Orthorhombic Hf2GeSiO8 from first principles

Hf2GeSiO8 was derived from Sn2GeSiO8 (Imm2; itself made from SiO2 by substitution) by replacing Sn by Hf.

PBEsol: plane-wave DFT (our DFT code), gave the structure
HSE06: hybrid DFT (VASP), at the PBEsol geometry
MACE-MPA-0: machine-learned potential, relaxed for itself

Computing times, on virtual CPUs of a shared Intel Xeon (Granite Rapids) server
Method | k-points | One run
PBEsol (our DFT code) | 6×6×6 | 2.3 min on 1 CPU
HSE06 (VASP) | 3×3×3 | not given
MACE-MPA-0 | n/a | under 1 s on 1 CPU
One run is the wall time to compute the 12-atom cell from scratch, at fixed geometry with those k-points, plus any analysis of its bands, orbitals and charges, which differs between methods.

A machine-learned potential finds that this structure, once disturbed, distorts and gains at least 45 meV per atom.

The crystal is orthorhombic (Imm2). Its primitive cell in extended XYZ format, in Å:
12
Lattice="-3.2553 -3.2203 3.0308 3.2553 3.2203 3.0308 -3.2553 3.2203 -3.0308" pbc="T T T"
O 1.298 3.22 2.921
O 0 1.206 1.328
O -1.298 3.22 2.921
O -3.255 2.014 -1.703
O -2 0 3.16
O 0 1.199 4.756
O -1.255 3.22 0.129
O -3.255 2.021 1.725
Si 0 0 6.023
Ge 0 3.22 1.482
Hf -3.255 0 1.508
Hf 0 0 3.028

Hf has 6 O at 2.00 to 2.10 Å; Si has 6 O at 1.74 to 1.96 Å; Ge has 6 O at 1.85 to 2.02 Å.

Property | Method and value
Band gap (eV) | PBEsol gives 2.40, HSE06 gives 4.21
Formation energy (eV/atom) | PBEsol gives −2.758, MACE-MPA-0 gives −2.876
Volume per atom (Å³) | PBEsol gives 10.59, MACE-MPA-0 gives 10.74
Harmonic-mean electron mass (m_e) | PBEsol gives 0.409
Harmonic-mean hole mass (m_e) | PBEsol gives 1.79

In PBEsol the gap is direct; the valence edge is mainly O p.

At 0 K, PBEsol finds it unstable, with imaginary vibration at the zone centre (down to 73i cm⁻¹).